Crystal record: PbMg2S2Se (Cmc21)

This crystal was derived from PbSn2S2Se (Cmc21) by replacing Sn by Mg.

HSE06: hybrid DFT (our DFT code), gave the structure
r2SCAN: meta-GGA DFT (our DFT code), relaxed for itself
PET-MAD-S 1.6: machine-learned potential, relaxed for itself
rSCAN: meta-GGA DFT (VASP), at the HSE06 geometry

Computing times, on virtual CPUs of a shared AMD EPYC server
Method | k-points | One run
HSE06 (our DFT code) | 3×3×3 | 2 min on 2 CPUs
r2SCAN (our DFT code) | 5×5×5 | 2.1 min on 1 CPU
rSCAN (VASP) | 5×5×5 | not given
OFR2 (VASP) | 5×5×5 | not given
DD-r2SCANH (VASP) | 3×3×3 | not given
PET-MAD-S 1.6 | n/a | under 1 s on 1 CPU
One run is the wall time to compute the 12-atom cell from scratch, at fixed geometry with those k-points, plus any analysis of its bands, orbitals and charges, which differs between methods. One run of DD-r2SCANH (VASP) leaves out the run for its permittivity. Semilocal runs correct the energies, forces and stresses of HSE06 (our DFT code) for a coarse k-mesh, and a single run's time leaves them out.

The cell's proportions changed by 69% as it relaxed. Spin-orbit coupling is left out of the properties listed below, though the crystal holds Pb. The formation energy's elemental references include the S8 molecule. The HSE06 k-mesh is coarse, which can put its gap about 0.05 eV off.

data_PbMg2S2Se
_symmetry_space_group_name_H-M 'Cmc21'
_symmetry_Int_Tables_number 36
_cell_length_a 13.337
_cell_length_b 7.569
_cell_length_c 6.429
_cell_angle_alpha 90
_cell_angle_beta 90
_cell_angle_gamma 90
loop_
_atom_site_label
_atom_site_fract_x
_atom_site_fract_y
_atom_site_fract_z
S1 0.31 0.3526 0.4359
Se1 0 0.2857 0.474
Mg1 0.3223 0.3437 0.0579
Pb1 0 0.3144 0.0126

Mg has 3 S at 2.43 to 2.44 and 1 Se at 2.62 Å; Pb has 2 S at 2.87 and 2 Se at 2.97 to 3.04 Å.

Property | Method and value
Band gap (eV) | HSE06 gives 2.57, r2SCAN gives 2.27, rSCAN gives 2.24
Formation energy (eV/atom) | HSE06 gives −1.160, r2SCAN gives −1.242, PET-MAD-S 1.6 gives −1.246
Volume per atom (Å³) | HSE06 gives 27.04, r2SCAN gives 27.02, PET-MAD-S 1.6 gives 26.99
Bulk modulus (GPa) | PET-MAD-S 1.6 gives 46
Harmonic-mean electron mass (m_e) | r2SCAN gives 0.480
Harmonic-mean hole mass (m_e) | r2SCAN gives 1.36

In HSE06 the gap is indirect.

At 0 K, HSE06 finds no imaginary vibration at the zone centre.